Crystal record: Ta4SbAs7 (P1)

Ta4SbAs7 was modelled from TaAs2 (C2/m) by replacing 12.5% of the As by Sb in an ordered pattern.

The geometry is from r2SCAN (VASP, 450 eV cutoff). Values from PBEsol (ABINIT) and the machine-learned potential PET-MAD-S 1.6 follow a separate relaxation.

Computing times, on virtual CPUs of a shared Intel Xeon server
Method | k-points | One run
r2SCAN (VASP) | 8×6×5 | not given
PBEsol (ABINIT) | 8×6×5 | 19 min on 16 CPUs
PET-MAD-S 1.6 | n/a | under 1 s on 1 CPU
One run is the wall time to compute the 12-atom cell from scratch, at fixed geometry with those k-points, plus any analysis of its bands, orbitals and charges, which differs between methods.

The density of states is a broadened average over interpolated bands, and can be 20% or more from the value at the Fermi level itself.

Triclinic, P1 (No. 1), with a = 5.046 Å, b = 6.890 Å, c = 7.127 Å, α = 104.0°, β = 91.7°, γ = 109.9°
Sb (0.261, 0.193, 0.524)
As (0.249, 0.697, 0.530), (0.753, 0.805, 0.471), (0.781, 0.314, 0.467), (0.287, 0.849, 0.108), (0.290, 0.349, 0.105), (0.703, 0.151, 0.895), (0.698, 0.647, 0.896)
Ta (0.870, 0.013, 0.188), (0.881, 0.521, 0.196), (0.112, 0.975, 0.810), (0.114, 0.486, 0.810)

At 0 K, PET-MAD-S 1.6 finds no imaginary vibration in a supercell of 48 atoms. Its r2SCAN energy of mixing from TaAs2 and TaSb2 in the C2/m structure is +18 meV/atom.

Method | Formation energy (eV/atom) | Volume per atom (Å³) | Bulk modulus (GPa) | Density of states within 0.4 eV of E_F (states/eV per atom)
r2SCAN | −0.476 | 18.69 | n/a | 0.11
PBEsol | −0.466 | 18.24 | n/a | 0.14
PET-MAD-S 1.6 | −0.470 | 18.75 | 118 | n/a

It has no band gap in r2SCAN, and the states at the Fermi level are mainly Ta d and As p.